Computed properties of Ba3CaPd (Pm-3m)

The starting structure is a calculated one from the Alexandria database (agm002441672).

r2SCAN: meta-GGA DFT (our DFT code), gave the structure
PBEsol: plane-wave DFT (our DFT code), relaxed for itself

Computing times, on virtual CPUs of a shared AMD EPYC server
Method | k-points | One run
r2SCAN (our DFT code) | 6×6×6 | 32 s on 1 CPU
PBEsol (our DFT code) | 6×6×6 | 20 s on 1 CPU
SCAN (GPAW) | 6×6×6 | not given
r2SCAN-L (VASP) | 6×6×6 | not given
HSE06 (our DFT code) | 5×5×5 | 30 s on 4 CPUs
HISS (our DFT code) | 5×5×5 | 27 s on 4 CPUs
One run is the wall time to compute the 5-atom cell from scratch, at fixed geometry with those k-points, plus any analysis of its bands, orbitals and charges, which differs between methods.

The plasma energy is the unscreened one, from the bands' slopes on the Fermi surface, which was sampled on a fine grid of its own, and not on the k-mesh. It is not the plasmon's energy, which is shifted by transitions between bands. Among metals that have been measured, Drude fits to optical data mostly come within 10% of such values for simple and noble metals. They are up to about 40% lower for transition metals and their compounds, and lower still for strongly correlated ones. The resistivity is only the part that phonons cause in a perfect, ordered crystal, by the Boltzmann equation with harmonic phonons and no thermal expansion. ABINIT's is scaled to our DFT code's PBEsol plasma energy. In tests, half of 74 compounds measured 1.1 to 2 times r2SCAN's value, or 1.2 to 2.1 times PBEsol's, in part from their defects. A quarter measured more, carbides often several times as much, and a few about a third less than was computed.

The crystal is cubic (Pm-3m). Its primitive cell in POSCAR format:
Ba3CaPd
1.0
6.3289 0 0
0 6.3289 0
0 0 6.3289
Ca Pd Ba
1 1 3
Direct
0 0 0
0.5 0.5 0.5
0 0.5 0.5
0.5 0 0.5
0.5 0.5 0

Formation energy (eV/atom): r2SCAN gives −0.250, PBEsol gives −0.209
Volume per atom (Å³): r2SCAN gives 50.70, PBEsol gives 47.24
Resistivity from phonons at 300 K (mean over directions), in μΩ cm: r2SCAN gives 25.8, PBEsol gives 34.9
Drude plasma energy (mean over directions), in eV: r2SCAN gives 2.56, PBEsol gives 2.61

It has no band gap in r2SCAN, and the states at the Fermi level are mainly Ba s and Ba d. It has none in HSE06 or HISS either.

At 0 K, r2SCAN finds no imaginary vibration in a supercell of 40 atoms.